Relaxed structures: LuVNO

In LuVNO, every Lu atom was replaced by Sc, Y, La or Tm. Each began in the structure of LuVNO, and the atoms and the lattice relaxed within its symmetry.

ScVNO (P4/mmm), spin-polarized, relaxed in PBEsol (VASP):
{"group": "P4/mmm", "cell": {"a": 3.088, "c": 4.238}, "sites": [["N", "1c", 0.5, 0.5, 0], ["O", "1b", 0, 0, 0.5], ["Sc", "1a", 0, 0, 0], ["V", "1d", 0.5, 0.5, 0.5]]}

ScVNO (P4/mmm), spin-polarized, relaxed in r2SCAN (VASP):
{"group": "P4/mmm", "cell": {"a": 3.119, "c": 4.335}, "sites": [["N", "1c", 0.5, 0.5, 0], ["O", "1b", 0, 0, 0.5], ["Sc", "1a", 0, 0, 0], ["V", "1d", 0.5, 0.5, 0.5]]}

YVNO (P4/mmm), spin-polarized, relaxed in PBEsol (VASP):
{"group": "P4/mmm", "cell": {"a": 3.283, "c": 4.424}, "sites": [["N", "1c", 0.5, 0.5, 0], ["O", "1b", 0, 0, 0.5], ["V", "1d", 0.5, 0.5, 0.5], ["Y", "1a", 0, 0, 0]]}

YVNO (P4/mmm), spin-polarized, relaxed in r2SCAN (VASP):
{"group": "P4/mmm", "cell": {"a": 3.317, "c": 4.514}, "sites": [["N", "1c", 0.5, 0.5, 0], ["O", "1b", 0, 0, 0.5], ["V", "1d", 0.5, 0.5, 0.5], ["Y", "1a", 0, 0, 0]]}

LaVNO (P4/mmm), spin-polarized, unstable to distortion according to a learned potential, relaxed in PBEsol (VASP):
{"group": "P4/mmm", "cell": {"a": 3.516, "c": 4.605}, "sites": [["La", "1a", 0, 0, 0], ["N", "1c", 0.5, 0.5, 0], ["O", "1b", 0, 0, 0.5], ["V", "1d", 0.5, 0.5, 0.5]]}

LaVNO (P4/mmm), spin-polarized, unstable to distortion according to a learned potential, relaxed in r2SCAN (VASP):
{"group": "P4/mmm", "cell": {"a": 3.55, "c": 4.704}, "sites": [["La", "1a", 0, 0, 0], ["N", "1c", 0.5, 0.5, 0], ["O", "1b", 0, 0, 0.5], ["V", "1d", 0.5, 0.5, 0.5]]}

ScVNO (P4/mmm), held on the lattice of LuVNO, spin-polarized, relaxed in HSE06 (VASP):
{"group": "P4/mmm", "cell": {"a": 3.254, "c": 4.48}, "sites": [["N", "1c", 0.5, 0.5, 0], ["O", "1b", 0, 0, 0.5], ["Sc", "1a", 0, 0, 0], ["V", "1d", 0.5, 0.5, 0.5]]}

ScVNO (P4/mmm), held on the lattice of LuVNO, spin-polarized, relaxed in PBEsol (VASP):
{"group": "P4/mmm", "cell": {"a": 3.209, "c": 4.376}, "sites": [["N", "1c", 0.5, 0.5, 0], ["O", "1b", 0, 0, 0.5], ["Sc", "1a", 0, 0, 0], ["V", "1d", 0.5, 0.5, 0.5]]}

ScVNO (P4/mmm), held on the lattice of LuVNO, spin-polarized, relaxed in r2SCAN (VASP):
{"group": "P4/mmm", "cell": {"a": 3.244, "c": 4.461}, "sites": [["N", "1c", 0.5, 0.5, 0], ["O", "1b", 0, 0, 0.5], ["Sc", "1a", 0, 0, 0], ["V", "1d", 0.5, 0.5, 0.5]]}
